Computed properties of Ti8In2N4SeS (Imm2)

This crystal was modelled from Ti4InN2S (P-6m2) by replacing 50% of the S by Se in an ordered pattern.

We optimised the atoms and lattice with plane-wave r2SCAN in our DFT code, keeping the symmetry. We then ran the hybrid HSE06 (our DFT code) on the result. For comparison we relaxed it with PBEsol (our DFT code).

Computing times, on virtual CPUs of a shared AMD EPYC server
Method | k-points | One run
r2SCAN (our DFT code) | 9×9×9 | 2.2 min on 4 CPUs
r2SCAN (VASP) | 9×9×9 | not given
PBEsol (our DFT code) | 9×9×9 | 2.8 min on 2 CPUs
r2SCAN (our DFT code, second run) | 9×9×9 | 2.2 min on 2 CPUs
HSE06 (our DFT code) | 9×9×9 | 2.5 min on 16 CPUs
One run is the wall time to compute the 16-atom cell from scratch, at fixed geometry with those k-points, plus any analysis of its bands, orbitals and charges, which differs between methods.

The formation energy's elemental references include the S8 molecule. HSE06 tends to make a metal's bands too wide and its moments too large, so a GGA is often nearer to measurement. The density of states is a broadened average over interpolated bands, and can be 20% or more from the value at the Fermi level itself. The k-mesh alone can make changes of about 3% in the density of states, so its trend here is hardly resolved.

The crystal is orthorhombic (Imm2). Its primitive cell in POSCAR format:
Ti8In2N4SeS
1.0
0 2.7358 -1.5795
0 2.7375 4.7415
12.5241 -2.7366 -1.581
N Se S Ti In
4 1 1 8 2
Direct
0.3637 0.0302 0.7274
0.8647 0.5316 0.7294
0.1363 0.8029 0.2726
0.6353 0.3022 0.2706
0.75 0.0846 0.5
0.25 0.5819 0.5
0.8199 0.8143 0.6398
0.3211 0.3263 0.6422
0.6801 0.6746 0.3602
0.1789 0.1841 0.3578
0.9049 0.2374 0.8097
0.4052 0.7398 0.8104
0.5951 0.9277 0.1903
0.0948 0.4294 0.1896
0.0001 0.9999 0.0003
0.4999 0.4997 0.9997

Method | Formation energy (eV/atom) | Volume per atom (Å³) | Density of states within 0.4 eV of E_F (states/eV per atom)
r2SCAN | −1.428 | 13.54 | 0.51
HSE06 | n/a | n/a | 0.40
PBEsol | −1.433 | 13.17 | 0.51

It has no band gap in r2SCAN, and the states at the Fermi level are mainly Ti d. It has none in HSE06 either.

At 0 K, the machine-learned potential PET-OMAD-S finds no imaginary vibration in a supercell of 64 atoms. Its r2SCAN energy of mixing from Ti4InN2S and Ti4InN2Se in the P-6m2 structure is +6 meV/atom.